Relaxed structures: HfNbCN

The C and N atoms of HfNbCN were arranged in different patterns on the sites that they share. All patterns used one cell of 16 atoms with 8 of these sites, and the atoms and the lattice relaxed.

HfNbCN (R3m), relaxed in r2SCAN+D3(BJ):
{"group": "R3m", "cell": {"a": 3.178, "c": 15.642}, "sites": [["C", "3a", 0, 0, 0.7489], ["Hf", "3a", 0, 0, 0.498], ["N", "3a", 0, 0, 0.2501], ["Nb", "3a", 0, 0, 0.003]]}

HfNbCN (P2/m), relaxed in r2SCAN:
{"group": "P2/m", "cell": {"a": 5.524, "b": 3.188, "c": 5.535, "beta": 109.47}, "sites": [["C", "2m", 0.2516, 0, 0.7542], ["Hf", "1f", 0, 0.5, 0.5], ["Hf", "1g", 0.5, 0, 0.5], ["N", "2n", 0.2527, 0.5, 0.2536], ["Nb", "1a", 0, 0, 0], ["Nb", "1e", 0.5, 0.5, 0]]}

HfNbCN (P2/m), relaxed in PBEsol:
{"group": "P2/m", "cell": {"a": 5.488, "b": 3.168, "c": 5.496, "beta": 109.51}, "sites": [["C", "2m", 0.2518, 0, 0.7551], ["Hf", "1f", 0, 0.5, 0.5], ["Hf", "1g", 0.5, 0, 0.5], ["N", "2n", 0.2513, 0.5, 0.2508], ["Nb", "1a", 0, 0, 0], ["Nb", "1e", 0.5, 0.5, 0]]}

HfNbCN (P2/m), relaxed in r2SCAN+D3(BJ):
{"group": "P2/m", "cell": {"a": 5.505, "b": 3.178, "c": 5.516, "beta": 109.48}, "sites": [["C", "2m", 0.2515, 0, 0.7542], ["Hf", "1f", 0, 0.5, 0.5], ["Hf", "1g", 0.5, 0, 0.5], ["N", "2n", 0.2526, 0.5, 0.2534], ["Nb", "1a", 0, 0, 0], ["Nb", "1e", 0.5, 0.5, 0]]}

HfNbCN (C2), relaxed in PBEsol:
{"group": "C2", "cell": {"a": 10.98, "b": 6.346, "c": 6.345, "beta": 125.26}, "sites": [["C", "4c", 0, 0.7491, 0.7513], ["C", "4c", 0.2479, 0.5009, 0.2439], ["Hf", "2b", 0, 0.5045, 0.5], ["Hf", "2b", 0, 0.9998, 0.5], ["Hf", "4c", 0.2494, 0.7491, 0.5016], ["N", "4c", 0.0009, 0.2498, 0.7518], ["N", "4c", 0.2497, 0.9999, 0.2496], ["Nb", "2a", 0, 0.5073, 0], ["Nb", "2a", 0, 0.9866, 0], ["Nb", "4c", 0.2451, 0.7521, 0.9989]]}

HfNbCN (C2), relaxed in r2SCAN+D3(BJ):
{"group": "C2", "cell": {"a": 11.019, "b": 6.37, "c": 6.368, "beta": 125.24}, "sites": [["C", "4c", 0.001, 0.7486, 0.2516], ["C", "4c", 0.2481, 0.5011, 0.2444], ["Hf", "2b", 0, 0.0003, 0.5], ["Hf", "2b", 0, 0.5052, 0.5], ["Hf", "4c", 0.2492, 0.7487, 0.5025], ["N", "4c", 0.0004, 0.2497, 0.7501], ["N", "4c", 0.2496, 0.5, 0.7484], ["Nb", "2a", 0, 0.5094, 0], ["Nb", "2a", 0, 0.9822, 0], ["Nb", "4c", 0.243, 0.7533, 0.999]]}

HfNbCN (P21/m), relaxed in r2SCAN:
{"group": "P2_1/m", "cell": {"a": 5.535, "b": 3.188, "c": 5.556, "beta": 109.61}, "sites": [["C", "2e", 0.2487, 0.75, 0.4995], ["Hf", "2e", 0.4983, 0.75, 0.253], ["N", "2e", 0.2496, 0.25, 0.9982], ["Nb", "2e", 0.0014, 0.25, 0.2678]]}

HfNbCN (P21/m), relaxed in PBEsol:
{"group": "P2_1/m", "cell": {"a": 5.494, "b": 3.17, "c": 5.509, "beta": 109.53}, "sites": [["C", "2e", 0.2468, 0.75, 0.4992], ["Hf", "2e", 0.4992, 0.75, 0.2527], ["N", "2e", 0.2479, 0.25, 0.9985], ["Nb", "2e", 0.0015, 0.25, 0.2635]]}

HfNbCN (P21/m), relaxed in r2SCAN+D3(BJ):
{"group": "P2_1/m", "cell": {"a": 5.515, "b": 3.178, "c": 5.535, "beta": 109.58}, "sites": [["C", "2e", 0.2486, 0.75, 0.4995], ["Hf", "2e", 0.4985, 0.75, 0.2529], ["N", "2e", 0.2493, 0.25, 0.9984], ["Nb", "2e", 0.0015, 0.25, 0.267]]}
